Orthorhombic KNiAlF6 from first principles

The starting structure is Materials Project mp-1223554.

Method
VASP relaxed the atoms and the lattice in PBE+U, with PBE PAW potentials (F, Al, K_sv, Ni_pv), a 520 eV cutoff, Gaussian smearing of 0.05 eV, U = 6.2 eV on Ni d and 4×4×4 k-points along the computed cell's own vectors. r2SCAN was run once at that geometry, with no U, from the same starting spins. The spins are collinear and spin–orbit coupling is left out, so no moment has an orbital part. An atom's moment is the part within a sphere round it, so the atoms' moments needn't add up to the cell's. In a test, such moments on V to Ni lay typically 0.2 to 0.4 μB from measured ordered moments. In a test, a search of spin orders like the one below ended with antiparallel spins for three in four known antiferromagnets, and with parallel ones for seven in eight ferromagnets.

Computing times, on virtual CPUs of a shared server
Method | k-points | Work | Runs | Total CPU time
PBE+U (VASP) | 4×4×4 | 1 cell of 18 atoms, relaxed | 5 | 2.2 h
r2SCAN (VASP) | 4×4×4 | 1 cell of 18 atoms, fixed geometry | 1 | 86 min
A total includes any relaxation, mostly from another method's geometry, and further runs for band edges, spin states, other properties or references, whose cells and meshes can differ.

The PBE+U formation energy is against the pure elements, each relaxed by the same method but with no U on Ni. It includes the fitted corrections of Wang et al. (2021) that the Materials Project uses: −0.462 eV for each F and −2.541 eV for each Ni. In a test on known compounds, such values lay typically 0.05 eV per atom from measured enthalpies, and over 0.18 in one case of ten. It doesn't show whether the crystal is stable against other compounds.

Structure
The crystal is orthorhombic (Imma). Its 18-atom cell in extended XYZ format, in Å:
18
Lattice="-3.5485 3.5653 5.0275 3.5485 -3.5653 5.0275 3.5485 3.5653 -5.0275" pbc="T T T"
F 3.549 -1.783 2.972
F 0 1.783 4.129
F 5.065 -0.487 1.273
F 2.032 4.053 1.273
F 1.517 0.487 6.3
F 2.032 -0.487 1.273
F 0 5.348 2.056
F 3.549 1.783 0.898
F -1.517 4.053 3.755
F 1.517 -0.487 3.755
F 2.032 3.078 -1.273
F 1.517 4.053 3.755
Al 1.774 -1.783 2.514
Al 1.774 1.783 -2.514
K 3.549 1.783 3.678
K 0 1.783 1.349
Ni 0 0 5.028
Ni 3.549 0 0

Spin moments in μB, in the same order of atoms:
PBE+U: 0.00 0.00 −0.02 0.02 0.02 −0.02 0.00 0.00 −0.02 0.02 0.02 −0.02 0.00 0.00 0.00 0.00 1.84 −1.84
r2SCAN: 0.00 0.00 −0.03 0.03 0.03 −0.03 0.00 0.00 −0.03 0.03 0.03 −0.03 0.00 0.00 0.00 0.00 1.77 −1.77

Results
Property | Method and value
Net spin moment of the 18-atom cell | PBE+U gives 0.00 μB, r2SCAN gives 0.00 μB
Formation energy | PBE+U gives −3.230 eV/atom
Volume | PBE+U gives 14.13 Å³ per atom

In PBE+U the state given has antiparallel spins that cancel, and a gap at the computed k-points. Its spins started with sizes of 3 μB on Ni. The crystal was first relaxed from a start with parallel spins, and one other pattern of signs was then tried at that geometry. That lay 3 meV per atom of Ni below the first state, so it was relaxed in its turn and is the one given. The first had parallel spins, with a net moment of 4.00 μB for this cell. So small a difference leaves the true order open. The relaxation kept the symmetry of the atoms and their starting spins. Any distortions of under 0.02 Å were then averaged out.